Relaxed structures: Ta3NbO10

Biaxial strain was applied to Ta3NbO10 in the (001) plane. Positive strain is tensile. Indices refer to the conventional cell of the ordered crystal (Pm). The atoms and the rest of the lattice relaxed, so that the only stress is the imposed one.

Ta3NbO10 (Pm), -1.6% biaxial strain in the (001) plane, relaxed in LDA:
{"group": "Pm", "cell": {"a": 3.789, "b": 3.746, "c": 13.065, "beta": 90.01}, "sites": [["Nb", "1b", 0.0001, 0.5, 0.3582], ["O", "1a", 0.5, 0, 0.8474], ["O", "1a", 0.5, 0, 0.1456], ["O", "1a", 0, 0, 0.0009], ["O", "1a", 0, 0, 0.6878], ["O", "1a", 0, 0, 0.3138], ["O", "1b", 0.5, 0.5, 0.644], ["O", "1b", 0.5, 0.5, 0.347], ["O", "1b", 0, 0.5, 0.8139], ["O", "1b", 0, 0.5, 0.1871], ["O", "1b", 0, 0.5, 0.5009], ["Ta", "1a", 0, 0, 0.858], ["Ta", "1a", 0, 0, 0.1476], ["Ta", "1b", 0, 0.5, 0.6477]]}

Ta3NbO10 (Pm), -0.8% biaxial strain in the (001) plane, relaxed in LDA:
{"group": "Pm", "cell": {"a": 3.82, "b": 3.776, "c": 12.98, "beta": 90.15}, "sites": [["Nb", "1b", 0.0313, 0.5, 0.6446], ["O", "1a", 0.4925, 0, 0.85], ["O", "1a", 0.4974, 0, 0.1509], ["O", "1a", 0.9957, 0, 0.9996], ["O", "1a", 0.9986, 0, 0.3138], ["O", "1a", 0.9991, 0, 0.6858], ["O", "1b", 0.001, 0.5, 0.5], ["O", "1b", 0.4987, 0.5, 0.3516], ["O", "1b", 0.5079, 0.5, 0.6519], ["O", "1b", 0.9976, 0.5, 0.186], ["O", "1b", 0.9983, 0.5, 0.8143], ["Ta", "1a", 0.9858, 0, 0.8533], ["Ta", "1a", 0.9975, 0, 0.1444], ["Ta", "1b", 0.9984, 0.5, 0.3537]]}

Ta3NbO10 (Pm), +0.8% biaxial strain in the (001) plane, relaxed in LDA:
{"group": "Pm", "cell": {"a": 3.881, "b": 3.837, "c": 12.809, "beta": 90.04}, "sites": [["Nb", "1b", 0.0517, 0.5, 0.6467], ["O", "1a", 0.0033, 0, 0.3154], ["O", "1a", 0.0042, 0, 0.6848], ["O", "1a", 0.4847, 0, 0.8492], ["O", "1a", 0.4864, 0, 0.1507], ["O", "1a", 0.9903, 0, 0.9997], ["O", "1b", 0.0069, 0.5, 0.5003], ["O", "1b", 0.511, 0.5, 0.3505], ["O", "1b", 0.5143, 0.5, 0.651], ["O", "1b", 0.9942, 0.5, 0.8157], ["O", "1b", 0.9943, 0.5, 0.1848], ["Ta", "1a", 0.9617, 0, 0.852], ["Ta", "1a", 0.9643, 0, 0.1464], ["Ta", "1b", 0.0327, 0.5, 0.3526]]}

Ta3NbO10 (Pm), +1.6% biaxial strain in the (001) plane, relaxed in LDA:
{"group": "Pm", "cell": {"a": 3.912, "b": 3.868, "c": 12.74, "beta": 90.26}, "sites": [["Nb", "1b", 0.0506, 0.5, 0.6478], ["O", "1a", 0.4774, 0, 0.8488], ["O", "1a", 0.4983, 0, 0.1504], ["O", "1a", 0.9887, 0, 0.9994], ["O", "1a", 0.9993, 0, 0.3161], ["O", "1a", 0.9999, 0, 0.6845], ["O", "1b", 0.5007, 0.5, 0.3504], ["O", "1b", 0.5081, 0.5, 0.6513], ["O", "1b", 0.986, 0.5, 0.8164], ["O", "1b", 0.9978, 0.5, 0.1841], ["O", "1b", 0.9987, 0.5, 0.5008], ["Ta", "1a", 0.0229, 0, 0.1467], ["Ta", "1a", 0.9467, 0, 0.8511], ["Ta", "1b", 0.0248, 0.5, 0.3523]]}

Ta3NbO10 (Pm), +1.6% biaxial strain in the (001) plane, other dimensions held, relaxed in LDA:
{"group": "Pm", "cell": {"a": 3.912, "b": 3.868, "c": 12.898, "beta": 90.1}, "sites": [["Nb", "1b", 0.0518, 0.5, 0.6466], ["O", "1a", 0.0045, 0, 0.3151], ["O", "1a", 0.0046, 0, 0.6854], ["O", "1a", 0.4869, 0, 0.8497], ["O", "1a", 0.4883, 0, 0.1502], ["O", "1a", 0.9902, 0, 0.9999], ["O", "1b", 0.0076, 0.5, 0.5002], ["O", "1b", 0.51, 0.5, 0.3508], ["O", "1b", 0.5105, 0.5, 0.6504], ["O", "1b", 0.9938, 0.5, 0.8156], ["O", "1b", 0.994, 0.5, 0.1852], ["Ta", "1a", 0.959, 0, 0.8521], ["Ta", "1a", 0.9612, 0, 0.1464], ["Ta", "1b", 0.0376, 0.5, 0.3525]]}
